Relaxed structures: WTiO4

Films of WTiO4 with (110) faces were cut to different thicknesses. Each has the bulk's composition, and bare surfaces. Indices refer to the conventional cell of the ordered crystal (Pmc21). The in-plane lattice was held at the bulk's, and all atoms relaxed.

WTiO4 (Pmc21), relaxed in PBEsol:
{"group": "Pmc2_1", "cell": {"a": 3.904, "b": 9.032, "c": 5.574}, "sites": [["O", "2a", 0, 0.0522, 0.323], ["O", "2a", 0, 0.3359, 0.9704], ["O", "2b", 0.5, 0.1507, 0.9597], ["O", "2b", 0.5, 0.4911, 0.2421], ["Ti", "2a", 0, 0.1122, 0.0223], ["W", "2b", 0.5, 0.3638, 0.9826]]}

The (110) surface of WTiO4 (Pmc21), 3.6 Å film, relaxed in r2SCAN:
12
Lattice="5.5245 0 0 0 9.9091 0 0 0 15.5035" pbc="T T F"
O 2.22 3.866 6.632
O 0.581 9.043 6.682
O 4.379 1.661 7.169
O 1.093 6.352 7.35
Ti 2.914 2.569 7.736
W 2.625 5.331 7.73
Ti 0.151 0.55 7.768
W 5.387 7.697 7.774
O 3.855 6.676 8.154
O 1.617 1.458 8.334
O 3.343 3.985 8.822
O 4.982 9.162 8.872

The (110) surface of WTiO4 (Pmc21), 3.6 Å film, relaxed in PBEsol:
12
Lattice="5.5743 0 0 0 9.8404 0 0 0 15.5035" pbc="T T F"
O 2.32 3.86 6.588
O 0.496 8.963 6.635
O 4.446 1.679 7.227
O 1.086 6.292 7.365
Ti 2.95 2.562 7.736
W 2.638 5.312 7.725
Ti 0.163 0.535 7.768
W 5.425 7.627 7.778
O 3.873 6.647 8.138
O 1.659 1.419 8.276
O 3.283 3.975 8.869
O 5.107 9.078 8.915

The (110) surface of WTiO4 (Pmc21), 7.2 Å film, relaxed in r2SCAN:
24
Lattice="5.5245 0 0 0 9.9091 0 0 0 19.0871" pbc="T T F"
O 2.543 3.991 6.626
O 0.502 8.953 7.049
O 4.848 1.764 7.413
O 0.75 6.245 7.423
Ti 3.233 2.559 7.654
O 2.059 1.25 7.869
W 2.194 5.258 7.904
W 5.015 7.627 7.925
Ti 0.413 0.52 8.136
O 3.697 6.377 8.252
O 3.284 3.77 9.026
O 4.609 8.988 9.151
O 1.847 5.6 9.936
O 0.522 0.909 10.061
O 0.935 8.211 10.835
Ti 3.175 4.159 10.951
O 4.821 3.428 11.218
W 2.252 6.961 11.162
W 4.957 9.33 11.183
Ti 0.471 2.12 11.434
O 2.086 2.915 11.674
O 3.512 8.343 11.664
O 3.264 5.636 12.038
O 5.306 0.688 12.462

The (110) surface of WTiO4 (Pmc21), 7.2 Å film, relaxed in PBEsol:
24
Lattice="5.5743 0 0 0 9.8404 0 0 0 19.0871" pbc="T T F"
O 2.485 3.819 6.652
O 0.232 8.925 6.742
O 4.803 1.794 7.316
O 1.049 6.236 7.519
Ti 3.12 2.391 7.622
W 5.288 7.505 7.77
O 1.996 1.008 7.856
Ti 0.271 0.506 8.016
W 2.446 5.111 8.041
O 3.841 6.316 7.992
O 2.975 3.516 9.118
O 4.939 8.858 9.089
O 0.188 1.131 9.969
O 2.152 5.629 9.998
W 5.234 9.376 11.047
Ti 3.058 4.141 11.071
O 1.054 8.171 11.095
O 4.783 3.639 11.231
W 2.501 6.982 11.317
Ti 0.333 2.256 11.465
O 3.836 8.25 11.569
O 2.016 2.853 11.771
O 3.019 5.562 12.345
O 5.272 0.827 12.435
